Relaxed structures: WOCl4

In WOCl4, every Cl atom was replaced by F or I. Each began in the structure of WOCl4, and the atoms and the lattice relaxed within its symmetry.

WOCl4 (I4), relaxed in LDA (Quantum ESPRESSO):
{"group": "I4", "cell": {"a": 8.15, "c": 3.804}, "sites": [["Cl", "8c", 0.0751, 0.7325, 0.9537], ["O", "2a", 0, 0, 0.432], ["W", "2a", 0, 0, 0.8927]]}

WOCl4 (I4), relaxed in vdW-DF2 (VASP):
{"group": "I4", "cell": {"a": 8.64, "c": 3.989}, "sites": [["Cl", "8c", 0.0684, 0.7392, 0.9544], ["O", "2a", 0, 0, 0.4382], ["W", "2a", 0, 0, 0.8835]]}

WOCl4 (I4), relaxed in vdW-DF-cx (SIESTA):
{"group": "I4", "cell": {"a": 8.196, "c": 3.864}, "sites": [["Cl", "8c", 0.0775, 0.7326, 0.954], ["O", "2a", 0, 0, 0.4325], ["W", "2a", 0, 0, 0.8909]]}

WOF4 (I4), relaxed in r2SCAN+rVV10 (our DFT code) (doubtful):
{"group": "I4", "cell": {"a": 6.317, "c": 3.955}, "sites": [["F", "8c", 0.0857, 0.7254, 0.9561], ["O", "2a", 0, 0, 0.4402], ["W", "2a", 0, 0, 0.8748]]}

WOF4 (I4), relaxed in rVV10 (our DFT code):
{"group": "I4", "cell": {"a": 6.43, "c": 4.005}, "sites": [["F", "8c", 0.0848, 0.7257, 0.9553], ["O", "2a", 0, 0, 0.4416], ["W", "2a", 0, 0, 0.8766]]}

WOF4 (I4), relaxed in vdW-DF2 (VASP):
{"group": "I4", "cell": {"a": 6.52, "c": 4.052}, "sites": [["F", "8c", 0.0849, 0.7256, 0.9547], ["O", "2a", 0, 0, 0.4435], ["W", "2a", 0, 0, 0.8769]]}

WOF4 (I4), relaxed in vdW-DF-cx (SIESTA):
{"group": "I4", "cell": {"a": 6.328, "c": 3.951}, "sites": [["F", "8c", 0.0784, 0.7204, 0.9557], ["O", "2a", 0, 0, 0.4376], ["W", "2a", 0, 0, 0.8792]]}

WOI4 (I4/m), relaxed in rVV10 (our DFT code):
{"group": "I4/m", "cell": {"a": 9.906, "c": 3.836}, "sites": [["I", "8h", 0.0748, 0.7337, 0.5], ["O", "2a", 0, 0, 0], ["W", "2b", 0, 0, 0.5]]}

WOI4 (I4/m), relaxed in LDA (Quantum ESPRESSO):
{"group": "I4/m", "cell": {"a": 9.523, "c": 3.752}, "sites": [["I", "8h", 0.078, 0.7305, 0.5], ["O", "2a", 0, 0, 0], ["W", "2b", 0, 0, 0.5]]}

WOI4 (I4/m), relaxed in vdW-DF2 (VASP):
{"group": "I4/m", "cell": {"a": 10.431, "c": 3.891}, "sites": [["I", "8h", 0.0688, 0.7419, 0.5], ["O", "2a", 0, 0, 0], ["W", "2b", 0, 0, 0.5]]}

WOI4 (I4/m), relaxed in vdW-DF-cx (SIESTA):
{"group": "I4/m", "cell": {"a": 9.586, "c": 3.797}, "sites": [["I", "8h", 0.0808, 0.7291, 0.5], ["O", "2a", 0, 0, 0], ["W", "2b", 0, 0, 0.5]]}
